Relaxed structures: GaN

One point defect at a time was put into GaN: N vacancy; Ga vacancy; N interstitial. The perfect cell has 36 atoms. Its lattice was held, and the atoms relaxed.

A neutral N vacancy in GaN (P63mc), 36-atom cell, spin-polarized, relaxed in PBEsol (Quantum ESPRESSO):
{"group": "R3m", "cell": {"a": 9.548, "c": 15.556}, "sites": [["Ga", "3a", 0, 0, 0.0524], ["Ga", "3a", 0, 0, 0.3892], ["Ga", "3a", 0, 0, 0.7219], ["Ga", "9b", 0.2153, 0.1076, 0.8903], ["Ga", "9b", 0.2218, 0.1109, 0.5557], ["Ga", "9b", 0.2218, 0.1109, 0.2223], ["Ga", "18c", 0, 0.3331, 0.3894], ["N", "3a", 0, 0, 0.2636], ["N", "3a", 0, 0, 0.5968], ["N", "9b", 0.2212, 0.1106, 0.096], ["N", "9b", 0.2213, 0.1106, 0.7641], ["N", "9b", 0.2221, 0.111, 0.4305], ["N", "18c", 0.0002, 0.3324, 0.9304]]}

A neutral Ga vacancy in GaN (P63mc), 36-atom cell, spin-polarized, relaxed in PBEsol (Quantum ESPRESSO):
{"group": "R3m", "cell": {"a": 9.548, "c": 15.556}, "sites": [["Ga", "3a", 0, 0, 0.3892], ["Ga", "3a", 0, 0, 0.7242], ["Ga", "9b", 0.2208, 0.4415, 0.5568], ["Ga", "9b", 0.2213, 0.1106, 0.2212], ["Ga", "9b", 0.2219, 0.1109, 0.5565], ["Ga", "18c", 0.0009, 0.3363, 0.722], ["N", "3a", 0, 0, 0.2636], ["N", "3a", 0, 0, 0.5981], ["N", "3a", 0, 0, 0.9165], ["N", "9b", 0.2124, 0.4248, 0.7665], ["N", "9b", 0.2212, 0.1106, 0.4308], ["N", "9b", 0.2214, 0.4429, 0.4303], ["N", "18c", 0.0003, 0.3345, 0.9307]]}
